Crystal record: FeCo2BSn (P4/mmm)

FeCo2BSn was built from FeMn2CSn (P4/mmm; itself made from Mn3SnC by substitution) by replacing Mn by Co, then replacing C by B.

PBE: plane-wave DFT (VASP), gave the structure
PET-OMat-S: machine-learned potential, relaxed for itself
r2SCAN: meta-GGA DFT (GPAW), at the PBE geometry
LDA: plane-wave DFT (Quantum ESPRESSO), relaxed for itself

Computing times, on virtual CPUs of a shared server
Method | k-points | One run
PBE (VASP) | 9×9×9 | not given
LDA (Quantum ESPRESSO) | 9×9×9 | 2.6 min on 8 CPUs
r2SCAN (GPAW) | 9×9×9 | not given
PET-OMat-S | n/a | under 1 s on 1 CPU
One run is the wall time to compute the 5-atom cell from scratch, at fixed geometry with those k-points, plus any analysis of its bands, orbitals and charges, which differs between methods.

The density of states is a broadened average over interpolated bands, and can be 20% or more from the value at the Fermi level itself. The spins were started parallel, and another order may lie lower.

data_FeCo2BSn
_symmetry_space_group_name_H-M 'P4/mmm'
_symmetry_Int_Tables_number 123
_cell_length_a 3.865
_cell_length_b 3.865
_cell_length_c 3.904
_cell_angle_alpha 90
_cell_angle_beta 90
_cell_angle_gamma 90
loop_
_atom_site_label
_atom_site_fract_x
_atom_site_fract_y
_atom_site_fract_z
B1 0.5 0.5 0.5
Co1 0 0.5 0.5
Fe1 0.5 0.5 0
Sn1 0 0 0

Property | Method and value
Formation energy (eV/atom) | PBE gives −0.079, PET-OMat-S gives −0.082
Spin moment per atom (μB) | PBE gives 0.28, r2SCAN gives 0.77, LDA gives 0.12
Volume per atom (Å³) | PBE gives 11.67, PET-OMat-S gives 11.62
Bulk modulus (GPa) | PET-OMat-S gives 174
Density of states within 0.4 eV of E_F (states/eV per atom) | PBE gives 0.86, r2SCAN gives 0.63, LDA gives 0.85

It has no band gap in PBE, and the states at the Fermi level are mainly Co d and Fe d. In Quantum ESPRESSO, PBE gives a formation energy of −0.038 eV/atom.

At 0 K, PET-OMat-S finds no imaginary vibration in a supercell of 40 atoms.